Relaxed structures: CoNi3Si4

Shear strain was applied to CoNi3Si4 between [100] and [010]. The strain is the decrease of the right angle between them, in hundredths of a radian. Indices refer to the conventional cell of the ordered crystal (Pm). Only the atoms relaxed in the strained cells.

CoNi3Si4 (Pm), +1.5% shear strain between [100] and [010], relaxed in PBE (VASP):
8
Lattice="5.225 0.0392 -0.0002 -0.0243 -3.2338 0 0.0165 0.0001 -5.7273" pbc="T T T"
Si 1.685 -1.6 -5.318
Ni 0.041 -0.002 -4.632
Ni 2.633 -3.213 -3.961
Si 4.258 -1.585 -3.283
Si 0.997 0.007 -2.404
Co 2.572 -1.597 -1.771
Ni 5.174 -1.578 -1.084
Si 3.534 0.023 -0.458

CoNi3Si4 (Pm), +3% shear strain between [100] and [010], relaxed in PBE (VASP):
8
Lattice="5.225 0.0784 -0.0002 -0.0485 -3.2338 0 0.0165 0.0002 -5.7273" pbc="T T T"
Si 1.674 -1.582 -5.318
Ni 0.04 -0.003 -4.632
Ni 2.608 -3.191 -3.961
Si 4.246 -1.553 -3.282
Si 0.997 0.015 -2.405
Co 2.56 -1.578 -1.771
Ni 5.162 -1.539 -1.084
Si 3.533 0.046 -0.457

CoNi3Si4 (Pm), +4.5% shear strain between [100] and [010], relaxed in PBE (VASP):
8
Lattice="5.225 0.1175 -0.0002 -0.0728 -3.2338 0 0.0165 0.0004 -5.7273" pbc="T T T"
Si 1.663 -1.564 -5.32
Ni 0.038 -0.005 -4.632
Ni 2.583 -3.17 -3.961
Si 4.235 -1.521 -3.281
Si 0.996 0.022 -2.406
Co 2.549 -1.558 -1.771
Ni 5.152 -1.501 -1.083
Si 3.532 0.068 -0.457
